Relaxed structures: SiC

The amount of Be in SiC was varied, by putting it in place of one Si atom (site 1 of 5) in cells of 40 and 10 atoms. In each cell the atoms and the lattice relaxed.

SiC (P3m1), relaxed in LAK (VASP):
{"group": "P3m1", "cell": {"a": 3.086, "c": 12.622}, "sites": [["C", "1a", 0, 0, 0.15], ["C", "1a", 0, 0, 0.5508], ["C", "1b", "1/3", "2/3", 0.3504], ["C", "1b", "1/3", "2/3", 0.7504], ["C", "1c", "2/3", "1/3", 0.9503], ["Si", "1a", 0, 0, 0.4003], ["Si", "1a", 0, 0, 0], ["Si", "1b", "1/3", "2/3", 0.2001], ["Si", "1b", "1/3", "2/3", 0.6003], ["Si", "1c", "2/3", "1/3", 0.8002]]}

SiC (P3m1), relaxed in rMS-RPBEl (VASP):
{"group": "P3m1", "cell": {"a": 3.095, "c": 12.661}, "sites": [["C", "1a", 0, 0, 0.1498], ["C", "1a", 0, 0, 0.5509], ["C", "1b", "1/3", "2/3", 0.3504], ["C", "1b", "1/3", "2/3", 0.7505], ["C", "1c", "2/3", "1/3", 0.9502], ["Si", "1a", 0, 0, 0.4004], ["Si", "1a", 0, 0, 0.9998], ["Si", "1b", "1/3", "2/3", 0.2], ["Si", "1b", "1/3", "2/3", 0.6005], ["Si", "1c", "2/3", "1/3", 0.8002]]}

Be substituting for Si (site 1 of 5) in SiC (P3m1), 5% Be, relaxed in r2SCAN (VASP):
{"group": "P3m1", "cell": {"a": 6.144, "c": 12.6}, "sites": [["Be", "1b", "1/3", "2/3", 0.0083], ["C", "1a", 0, 0, 0.3503], ["C", "1a", 0, 0, 0.7486], ["C", "1b", "1/3", "2/3", 0.1508], ["C", "1b", "1/3", "2/3", 0.5507], ["C", "1c", "2/3", "1/3", 0.9502], ["C", "3d", 0.1634, 0.3267, 0.9485], ["C", "3d", 0.3335, 0.1668, 0.5504], ["C", "3d", 0.3336, 0.1668, 0.1504], ["C", "3d", 0.5002, 0.0004, 0.3506], ["C", "3d", 0.5002, 0.0005, 0.7501], ["Si", "1a", 0, 0, 0.1996], ["Si", "1a", 0, 0, 0.5994], ["Si", "1b", "1/3", "2/3", 0.3996], ["Si", "1c", "2/3", "1/3", 0.8005], ["Si", "3d", 0.0037, 0.5019, 0.199], ["Si", "3d", 0.167, 0.3339, 0.801], ["Si", "3d", 0.3338, 0.1669, 0.3997], ["Si", "3d", 0.3347, 0.1674, 0.0011], ["Si", "3d", 0.5, 0.0001, 0.6001]]}

Be substituting for Si (site 1 of 5) in SiC (P3m1), 5% Be, relaxed in PBEsol (VASP):
{"group": "P3m1", "cell": {"a": 6.149, "c": 12.599}, "sites": [["Be", "1b", "1/3", "2/3", 0.0063], ["C", "1a", 0, 0, 0.3504], ["C", "1a", 0, 0, 0.7491], ["C", "1b", "1/3", "2/3", 0.1504], ["C", "1b", "1/3", "2/3", 0.5506], ["C", "1c", "2/3", "1/3", 0.9503], ["C", "3d", 0.1649, 0.3297, 0.9493], ["C", "3d", 0.3335, 0.1668, 0.5505], ["C", "3d", 0.3336, 0.1668, 0.1505], ["C", "3d", 0.5002, 0.0004, 0.3505], ["C", "3d", 0.5002, 0.0004, 0.7502], ["Si", "1a", 0, 0, 0.1995], ["Si", "1a", 0, 0, 0.5996], ["Si", "1b", "1/3", "2/3", 0.3995], ["Si", "1c", "2/3", "1/3", 0.8006], ["Si", "3d", 0.0037, 0.5019, 0.1987], ["Si", "3d", 0.1671, 0.3342, 0.8014], ["Si", "3d", 0.3338, 0.1669, 0.3996], ["Si", "3d", 0.334, 0.167, 0.0008], ["Si", "3d", 0.5, 0, 0.6001]]}

Be substituting for Si (site 1 of 5) in SiC (P3m1), 5% Be, relaxed in rMS-RPBEl (VASP):
{"group": "P3m1", "cell": {"a": 6.179, "c": 12.672}, "sites": [["Be", "1b", "1/3", "2/3", 0.0082], ["C", "1a", 0, 0, 0.3503], ["C", "1a", 0, 0, 0.7485], ["C", "1b", "1/3", "2/3", 0.1508], ["C", "1b", "1/3", "2/3", 0.5507], ["C", "1c", "2/3", "1/3", 0.9502], ["C", "3d", 0.1633, 0.3267, 0.9484], ["C", "3d", 0.3336, 0.1668, 0.5505], ["C", "3d", 0.3336, 0.1668, 0.1504], ["C", "3d", 0.5002, 0.0004, 0.7502], ["C", "3d", 0.5002, 0.0005, 0.3506], ["Si", "1a", 0, 0, 0.1996], ["Si", "1a", 0, 0, 0.5993], ["Si", "1b", "1/3", "2/3", 0.3996], ["Si", "1c", "2/3", "1/3", 0.8004], ["Si", "3d", 0.0036, 0.5018, 0.1991], ["Si", "3d", 0.1669, 0.3337, 0.8008], ["Si", "3d", 0.3338, 0.1669, 0.3998], ["Si", "3d", 0.3349, 0.1674, 0.0011], ["Si", "3d", 0.5, 0, 0.6001]]}

Be substituting for Si (site 1 of 5) in SiC (P3m1), 20% Be, relaxed in r2SCAN (VASP):
10
Lattice="3.0427 0 0 -1.5214 2.6351 0 0 0 12.7726" pbc="T T T"
Be 0 0 0.205
C 0 0 1.956
Si 0 1.757 2.557
C 0 1.757 4.483
Si 0 0 5.107
C 0 0 7.01
Si 0 1.757 7.639
C 0 1.757 9.527
Si 1.521 0.878 10.182
C 1.521 0.878 12.04

Be substituting for Si (site 1 of 5) in SiC (P3m1), 20% Be, relaxed in PBEsol (VASP):
10
Lattice="3.0436 0 0 -1.5218 2.6358 0 0 0 12.7575" pbc="T T T"
Be 0 0 0.191
C 0 0 1.946
Si 0 1.757 2.546
C 0 1.757 4.472
Si 0 0 5.098
C 0 0 7.002
Si 0 1.757 7.633
C 0 1.757 9.522
Si 1.522 0.879 10.182
C 1.522 0.879 12.041

Be substituting for Si (site 1 of 5) in SiC (P3m1), 20% Be, relaxed in LDA (GPAW):
10
Lattice="3.0275 0 0 -1.5137 2.6219 0 0 0 12.6635" pbc="T T T"
Be 0 0 0.183
C 0 0 1.928
Si 0 1.748 2.518
C 0 1.748 4.436
Si 0 0 5.057
C 0 0 6.951
Si 0 1.748 7.579
C 0 1.748 9.457
Si 1.514 0.874 10.115
C 1.514 0.874 11.961

Be substituting for Si (site 1 of 5) in SiC (P3m1), 20% Be, relaxed in LAK (VASP):
10
Lattice="3.0522 0 0 -1.5261 2.6433 0 0 0 12.8087" pbc="T T T"
Be 0 0 0.216
C 0 0 1.965
Si 0 1.762 2.565
C 0 1.762 4.498
Si 0 0 5.121
C 0 0 7.03
Si 0 1.762 7.655
C 0 1.762 9.552
Si 1.526 0.881 10.206
C 1.526 0.881 12.068

Be substituting for Si (site 1 of 5) in SiC (P3m1), 20% Be, relaxed in rMS-RPBEl (VASP):
10
Lattice="3.059 0 0 -1.5295 2.6491 0 0 0 12.8615" pbc="T T T"
Be 0 0 0.208
C 0 0 1.971
Si 0 1.766 2.582
C 0 1.766 4.515
Si 0 0 5.145
C 0 0 7.057
Si 0 1.766 7.691
C 0 1.766 9.59
Si 1.529 0.883 10.25
C 1.529 0.883 12.117
